Tetragonal Mg2La4TlGaN2 from first principles

Mg2La4TlGaN2 was modelled from MgLa2InN (P4/mmm) by replacing In by Tl, then replacing 50% of the Tl by Ga in an ordered pattern.

Structure relaxed by r2SCAN in our DFT code. Relaxed separately: the hybrid HSE06 (our DFT code), PBEsol (our DFT code) and the machine-learned potential PET-OMat-S.

Computing times, on virtual CPUs of a shared AMD EPYC server
Method | k-points | One run
r2SCAN (our DFT code) | 7×7×7 | 58 s on 1 CPU
r2SCAN (VASP) | 7×7×7 | not given
PBEsol (our DFT code) | 7×7×7 | 38 s on 1 CPU
r2SCAN+D3(BJ)-ATM+SOC (our DFT code) | 7×7×7 | 73 s on 2 CPUs
HSE06 (our DFT code) | 7×7×7 | 44 s on 12 CPUs
HISS (our DFT code) | 7×7×7 | 63 s on 12 CPUs
PET-OMat-S | n/a | under 1 s on 1 CPU
One run is the wall time to compute the 10-atom cell from scratch, at fixed geometry with those k-points, plus any analysis of its bands, orbitals and charges, which differs between methods.

HSE06 tends to make a metal's bands too wide and its moments too large, so a GGA is often nearer to measurement. The density of states is a broadened average over interpolated bands, and can be 20% or more from the value at the Fermi level itself.

data_Mg2La4TlGaN2
_symmetry_space_group_name_H-M 'I4/mmm'
_symmetry_Int_Tables_number 139
_cell_length_a 7.285
_cell_length_b 7.285
_cell_length_c 8.818
_cell_angle_alpha 90
_cell_angle_beta 90
_cell_angle_gamma 90
loop_
_atom_site_label
_atom_site_fract_x
_atom_site_fract_y
_atom_site_fract_z
N1 0 0.5 0.25
Mg1 0 0.5 0
Ga1 0 0 0
Tl1 0 0 0.5
La1 0.25 0.25 0.25

At 0 K, r2SCAN finds a vibration that is very soft or unstable.

Property | r2SCAN | HSE06 | PBEsol | PET-OMat-S
Formation energy (eV/atom) | −0.838 | −0.787 | −0.758 | −0.736
Volume per atom (Å³) | 23.40 | 23.31 | 22.63 | 23.54
Bulk modulus (GPa) | n/a | 74 | 74 | 64
Density of states within 0.4 eV of E_F (states/eV per atom) | 0.39 | 0.27 | 0.50 | n/a
Shear modulus (GPa) | n/a | 49 | 45 | 39
Debye temperature from elasticity (K) | n/a | 318 | 305 | 286

It has no band gap in r2SCAN. It has none in HSE06 or HISS either. PBEsol+D3(BJ) in the program GPAW has no result, as it didn't converge within the allowed steps.